Computed properties of SrInGaSe4 (I222)

SrInGaSe4 was derived from CaAl2Se4 (I422) by replacing Al by In, then replacing Ca by Sr, then replacing 50% of the In by Ga in an ordered pattern.

The geometry is from r2SCAN (our DFT code, 500 eV cutoff) under symmetry constraints. Single-point runs followed with the hybrid HSE06 (VASP) and PBEsol+SOC (VASP). Values from PBEsol (our DFT code) follow a separate relaxation.

Computing times, on virtual CPUs of a shared AMD EPYC server
Method | k-points | One run
r2SCAN (our DFT code) | 5×5×5 | 73 s on 1 CPU
PBEsol (our DFT code) | 5×5×5 | 44 s on 1 CPU
PBEsol+SOC (VASP) | 5×5×5 | not given
r2SCAN+D4 (our DFT code) | 5×5×5 | 41 s on 1 CPU
rMS-RPBEl (VASP) | 5×5×5 | not given
HSE06 (VASP) | 3×3×3 | not given
DD-RSH-CAM (our DFT code) | 3×3×3 | 1.8 min on 1 CPU
HSE06+BSE (VASP) | 5×5×5 | not given
One run is the wall time to compute the 7-atom cell from scratch, at fixed geometry with those k-points, plus any analysis of its bands, orbitals and charges, which differs between methods. One run of DD-RSH-CAM (our DFT code) leaves out the run for its permittivity. The time of a method with +BSE in its name includes its semilocal bands and screening, but not the run whose gap it borrows.

data_SrInGaSe4
_symmetry_space_group_name_H-M 'I222'
_symmetry_Int_Tables_number 23
_cell_length_a 6.502
_cell_length_b 7.791
_cell_length_c 7.841
_cell_angle_alpha 90
_cell_angle_beta 90
_cell_angle_gamma 90
loop_
_atom_site_label
_atom_site_fract_x
_atom_site_fract_y
_atom_site_fract_z
Ga1 0 0.5 0
In1 0 0 0.5
Sr1 0 0 0
Se1 0.23 0.3284 0.175

Ga has 4 Se at 2.43 Å.

At 0 K, r2SCAN finds no imaginary vibration at the zone centre.

Band gap (eV): r2SCAN gives 2.40, HSE06 gives 2.95, PBEsol gives 1.86, PBEsol+SOC gives 1.87
Formation energy (eV/atom): r2SCAN gives −1.194, PBEsol gives −0.988
Volume per atom (Å³): r2SCAN gives 28.37, PBEsol gives 27.08
Mean static permittivity: r2SCAN gives 11.7, PBEsol gives 12.9
Bulk modulus (GPa): PBEsol gives 32
Harmonic-mean hole mass (m_e): r2SCAN gives 0.77, PBEsol gives 0.71
Mean electronic permittivity: r2SCAN gives 5.88, PBEsol gives 7.16
Shear modulus (GPa): PBEsol gives 19
Debye temperature from elasticity (K): PBEsol gives 211

In r2SCAN the gap is indirect; the valence edge is mainly Se p. Excitons were added by the Bethe-Salpeter equation (HSE06+BSE, in VASP), on r2SCAN bands moved rigidly to the gap of HSE06. The equation's k-mesh and limited bands can put its refractive index 5% off, or 10% near the absorption edge. HSE06's gap is often 1 to 3 eV too narrow in a wide-gap crystal, and about 1 eV in a thin film, which puts the excitons too low by as much, and an index up to 15% too high. In HSE06+BSE, the mean refractive index at 589 nm is 2.81.